Relaxed structures: AlWMo2

Biaxial strain was applied to AlWMo2 in the (100) plane. Positive strain is tensile. Indices refer to the conventional cell of the ordered crystal (P2/m). The atoms and the rest of the lattice relaxed, so that the only stress is the imposed one.

AlWMo2 (P2/m), relaxed in r2SCAN (VASP):
{"group": "P2/m", "cell": {"a": 2.711, "b": 4.398, "c": 5.313, "beta": 101.46}, "sites": [["Al", "1e", 0.5, 0.5, 0], ["Mo", "2m", 0.2156, 0, 0.2442], ["W", "1f", 0, 0.5, 0.5]]}

AlWMo2 (P2/m), relaxed in PBEsol (GPAW):
{"group": "P2/m", "cell": {"a": 2.694, "b": 4.377, "c": 5.278, "beta": 101.54}, "sites": [["Al", "1e", 0.5, 0.5, 0], ["Mo", "2m", 0.2178, 0, 0.2453], ["W", "1f", 0, 0.5, 0.5]]}

AlWMo2 (P2/m), -1.6% biaxial strain in the (100) plane, relaxed in r2SCAN (VASP):
{"group": "P2/m", "cell": {"a": 2.74, "b": 4.328, "c": 5.228, "beta": 100.9}, "sites": [["Al", "1e", 0.5, 0.5, 0], ["Mo", "2m", 0.2173, 0, 0.2445], ["W", "1f", 0, 0.5, 0.5]]}

AlWMo2 (P2/m), -1.6% biaxial strain in the (100) plane, relaxed in PBEsol (GPAW):
{"group": "P2/m", "cell": {"a": 2.724, "b": 4.307, "c": 5.194, "beta": 100.94}, "sites": [["Al", "1e", 0.5, 0.5, 0], ["Mo", "2m", 0.2195, 0, 0.2457], ["W", "1f", 0, 0.5, 0.5]]}

AlWMo2 (P2/m), -0.8% biaxial strain in the (100) plane, relaxed in r2SCAN (VASP):
{"group": "P2/m", "cell": {"a": 2.725, "b": 4.363, "c": 5.271, "beta": 101.15}, "sites": [["Al", "1e", 0.5, 0.5, 0], ["Mo", "2m", 0.2163, 0, 0.2443], ["W", "1f", 0, 0.5, 0.5]]}

AlWMo2 (P2/m), -0.8% biaxial strain in the (100) plane, relaxed in PBEsol (GPAW):
{"group": "P2/m", "cell": {"a": 2.708, "b": 4.342, "c": 5.236, "beta": 101.22}, "sites": [["Al", "1e", 0.5, 0.5, 0], ["Mo", "2m", 0.2185, 0, 0.2454], ["W", "1f", 0, 0.5, 0.5]]}

AlWMo2 (P2/m), +0.8% biaxial strain in the (100) plane, relaxed in r2SCAN (VASP):
{"group": "P2/m", "cell": {"a": 2.699, "b": 4.433, "c": 5.356, "beta": 101.82}, "sites": [["Al", "1e", 0.5, 0.5, 0], ["Mo", "2m", 0.2151, 0, 0.2441], ["W", "1f", 0, 0.5, 0.5]]}

AlWMo2 (P2/m), +0.8% biaxial strain in the (100) plane, relaxed in PBEsol (GPAW):
{"group": "P2/m", "cell": {"a": 2.681, "b": 4.412, "c": 5.321, "beta": 101.92}, "sites": [["Al", "1e", 0.5, 0.5, 0], ["Mo", "2m", 0.2172, 0, 0.2452], ["W", "1f", 0, 0.5, 0.5]]}

AlWMo2 (P2/m), +1.6% biaxial strain in the (100) plane, relaxed in r2SCAN (VASP):
{"group": "P2/m", "cell": {"a": 2.688, "b": 4.468, "c": 5.398, "beta": 102.23}, "sites": [["Al", "1e", 0.5, 0.5, 0], ["Mo", "2m", 0.2147, 0, 0.2441], ["W", "1f", 0, 0.5, 0.5]]}

AlWMo2 (P2/m), +1.6% biaxial strain in the (100) plane, relaxed in PBEsol (GPAW):
{"group": "P2/m", "cell": {"a": 2.67, "b": 4.447, "c": 5.363, "beta": 102.36}, "sites": [["Al", "1e", 0.5, 0.5, 0], ["Mo", "2m", 0.2168, 0, 0.2452], ["W", "1f", 0, 0.5, 0.5]]}

AlWMo2 (P2/m), +1.6% biaxial strain in the (100) plane, other dimensions held, relaxed in r2SCAN (VASP):
{"group": "P2/m", "cell": {"a": 2.712, "b": 4.468, "c": 5.398, "beta": 101.64}, "sites": [["Al", "1e", 0.5, 0.5, 0], ["Mo", "2m", 0.214, 0, 0.2441], ["W", "1f", 0, 0.5, 0.5]]}

AlWMo2 (P2/m), +1.6% biaxial strain in the (100) plane, other dimensions held, relaxed in PBEsol (GPAW):
{"group": "P2/m", "cell": {"a": 2.696, "b": 4.447, "c": 5.363, "beta": 101.72}, "sites": [["Al", "1e", 0.5, 0.5, 0], ["Mo", "2m", 0.2162, 0, 0.2453], ["W", "1f", 0, 0.5, 0.5]]}
